Relaxed structures: Sr4Zn

One point defect at a time was put into Sr4Zn: Sr vacancy (13-fold site); Zn interstitial; O interstitial. The perfect cell has 25 atoms. Its lattice was held, and the atoms relaxed.

A neutral Sr vacancy (13-fold site) in Sr4Zn (I4/mmm), 25-atom cell, relaxed in r2SCAN:
{"group": "I4", "cell": {"a": 9.042, "c": 27.307}, "sites": [["Sr", "2a", 0, 0, 0.2139], ["Sr", "2a", 0, 0, 0.5918], ["Sr", "2a", 0, 0, 0.9065], ["Sr", "8c", 0.0969, 0.3014, 0.0929], ["Sr", "8c", 0.0974, 0.302, 0.7117], ["Sr", "8c", 0.1344, 0.2908, 0.4722], ["Sr", "8c", 0.137, 0.2924, 0.3335], ["Zn", "2a", 0, 0, 0.4025], ["Zn", "8c", 0.09, 0.3701, 0.9032]]}

A neutral Sr vacancy (13-fold site) in Sr4Zn (I4/mmm), 25-atom cell, relaxed in PBEsol:
{"group": "I4", "cell": {"a": 8.868, "c": 26.587}, "sites": [["Sr", "2a", 0, 0, 0.1074], ["Sr", "2a", 0, 0, 0.4137], ["Sr", "2a", 0, 0, 0.7919], ["Sr", "8c", 0.0966, 0.3009, 0.2931], ["Sr", "8c", 0.0971, 0.3017, 0.9114], ["Sr", "8c", 0.1324, 0.2918, 0.6732], ["Sr", "8c", 0.1354, 0.2934, 0.5325], ["Zn", "2a", 0, 0, 0.6025], ["Zn", "8c", 0.0939, 0.3671, 0.1031]]}

A neutral Sr vacancy (13-fold site) in Sr4Zn (I4/mmm), 25-atom cell, relaxed in r2SCAN+rVV10:
{"group": "I4", "cell": {"a": 8.983, "c": 27.162}, "sites": [["Sr", "2a", 0, 0, 0.1059], ["Sr", "2a", 0, 0, 0.414], ["Sr", "2a", 0, 0, 0.7918], ["Sr", "8c", 0.0966, 0.3012, 0.2928], ["Sr", "8c", 0.0971, 0.3018, 0.912], ["Sr", "8c", 0.1351, 0.291, 0.6724], ["Sr", "8c", 0.1373, 0.2923, 0.5334], ["Zn", "2a", 0, 0, 0.6025], ["Zn", "8c", 0.0908, 0.3701, 0.1031]]}

A neutral Zn interstitial in Sr4Zn (I4/mmm), 25-atom cell, relaxed in r2SCAN:
{"group": "I4", "cell": {"a": 9.042, "c": 27.307}, "sites": [["Sr", "2a", 0, 0, 0.0065], ["Sr", "2a", 0, 0, 0.3899], ["Sr", "2a", 0, 0, 0.6322], ["Sr", "2a", 0, 0, 0.7673], ["Sr", "8c", 0.1008, 0.2994, 0.1317], ["Sr", "8c", 0.1034, 0.2999, 0.5115], ["Sr", "8c", 0.1036, 0.2999, 0.2669], ["Sr", "8c", 0.1103, 0.3131, 0.89], ["Zn", "2a", 0, 0, 0.1992], ["Zn", "2a", 0, 0, 0.8855], ["Zn", "8c", 0.1002, 0.3024, 0.6986]]}

A neutral Zn interstitial in Sr4Zn (I4/mmm), 25-atom cell, relaxed in PBEsol:
{"group": "I4", "cell": {"a": 8.868, "c": 26.587}, "sites": [["Sr", "2a", 0, 0, 0.2304], ["Sr", "2a", 0, 0, 0.3671], ["Sr", "2a", 0, 0, 0.6074], ["Sr", "2a", 0, 0, 0.9901], ["Sr", "8c", 0.1012, 0.2996, 0.7307], ["Sr", "8c", 0.1036, 0.3001, 0.1111], ["Sr", "8c", 0.104, 0.3001, 0.8681], ["Sr", "8c", 0.111, 0.3137, 0.4903], ["Zn", "2a", 0, 0, 0.4861], ["Zn", "2a", 0, 0, 0.799], ["Zn", "8c", 0.1001, 0.3024, 0.2985]]}

A neutral Zn interstitial in Sr4Zn (I4/mmm), 25-atom cell, relaxed in r2SCAN+rVV10:
{"group": "I4", "cell": {"a": 8.983, "c": 27.162}, "sites": [["Sr", "2a", 0, 0, 0.2321], ["Sr", "2a", 0, 0, 0.3671], ["Sr", "2a", 0, 0, 0.6065], ["Sr", "2a", 0, 0, 0.9898], ["Sr", "8c", 0.1009, 0.2993, 0.7316], ["Sr", "8c", 0.1038, 0.3, 0.1115], ["Sr", "8c", 0.1039, 0.3, 0.8671], ["Sr", "8c", 0.1107, 0.3137, 0.4899], ["Zn", "2a", 0, 0, 0.4854], ["Zn", "2a", 0, 0, 0.7994], ["Zn", "8c", 0.1002, 0.3027, 0.2986]]}

A neutral O interstitial in Sr4Zn (I4/mmm), 25-atom cell, relaxed in r2SCAN:
{"group": "I-4", "cell": {"a": 9.042, "c": 27.307}, "sites": [["O", "2b", 0, 0, 0.5], ["Sr", "4f", 0, 0.5, 0.0632], ["Sr", "4f", 0, 0.5, 0.6819], ["Sr", "8g", 0.0872, 0.7972, 0.9392], ["Sr", "8g", 0.0892, 0.8168, 0.5536], ["Sr", "8g", 0.1004, 0.7986, 0.1817], ["Sr", "8g", 0.1006, 0.8008, 0.3172], ["Zn", "2c", 0, 0.5, 0.25], ["Zn", "8g", 0.0996, 0.7998, 0.7511]]}

A neutral O interstitial in Sr4Zn (I4/mmm), 25-atom cell, relaxed in PBEsol:
{"group": "I-4", "cell": {"a": 8.868, "c": 26.587}, "sites": [["O", "2c", 0, 0.5, 0.25], ["Sr", "4e", 0, 0, 0.1875], ["Sr", "4e", 0, 0, 0.4309], ["Sr", "8g", 0.0904, 0.2987, 0.6895], ["Sr", "8g", 0.0905, 0.3146, 0.3045], ["Sr", "8g", 0.1002, 0.2989, 0.9306], ["Sr", "8g", 0.1005, 0.3006, 0.0681], ["Zn", "2a", 0, 0, 0], ["Zn", "8g", 0.0997, 0.2996, 0.5008]]}

A neutral O interstitial in Sr4Zn (I4/mmm), 25-atom cell, relaxed in r2SCAN+rVV10:
{"group": "I-4", "cell": {"a": 8.983, "c": 27.162}, "sites": [["O", "2c", 0, 0.5, 0.25], ["Sr", "4e", 0, 0, 0.1867], ["Sr", "4e", 0, 0, 0.4318], ["Sr", "8g", 0.0874, 0.2973, 0.6891], ["Sr", "8g", 0.0894, 0.3162, 0.3039], ["Sr", "8g", 0.1004, 0.2986, 0.9317], ["Sr", "8g", 0.1005, 0.3009, 0.0673], ["Zn", "2a", 0, 0, 0], ["Zn", "8g", 0.0996, 0.2998, 0.5011]]}
